Computed properties of ScGa3In2N6 (Pm)

This crystal was modelled from Sc2InN3 (P21/m; itself made from ScN by substitution) by replacing 75% of the Sc by Ga in an ordered pattern.

Structure relaxed by PBEsol in the program Quantum ESPRESSO. Also run on that structure: the hybrid HSE06 (VASP). Relaxed separately: the machine-learned potential PET-OMat-S.

Computing times, on virtual CPUs of a shared server
Method | k-points | One run
PBEsol (Quantum ESPRESSO) | 5×9×4 | 2.8 min on 8 CPUs
HSE06 (VASP) | 3×5×2 | not given
PET-OMat-S | n/a | under 1 s on 1 CPU
One run is the wall time to compute the 12-atom cell from scratch, at fixed geometry with those k-points, plus any analysis of its bands, orbitals and charges, which differs between methods.

A machine-learned potential finds that this structure, once disturbed, distorts and gains at least 21 meV per atom.

The crystal is monoclinic (Pm). Its primitive cell in fractional coordinates:
a, b, c = 5.465, 3.122, 7.63 Å; α, β, γ = 90°, 90.33°, 90°
N 0.6226 0.75 0.3263
N 0.2269 0.75 0.9972
N 0.3935 0.25 0.6573
N 0.9248 0.75 0.6709
N 0.0974 0.25 0.3466
N 0.7733 0.25 0.0017
Ga 0.2225 0.75 0.5097
Ga 0.9159 0.75 0.1584
Ga 0.0761 0.25 0.8315
Sc 0.7534 0.25 0.4947
In 0.5779 0.75 0.8312
In 0.4158 0.25 0.1745

Property | Method and value
Band gap (eV) | PBEsol gives 0.47, HSE06 gives 1.69
Formation energy (eV/atom) | PBEsol gives −0.342, PET-OMat-S gives −0.206
Volume per atom (Å³) | PBEsol gives 10.85, PET-OMat-S gives 11.36
Harmonic-mean electron mass (m_e) | PBEsol gives 0.259
Harmonic-mean hole mass (m_e) | PBEsol gives 0.56

In PBEsol the gap is indirect; the valence edge is mainly N p; the conduction edge is mainly Ga s and In s.

At 0 K, PET-OMat-S finds it unstable, with imaginary vibration at the zone centre (down to 72i cm⁻¹).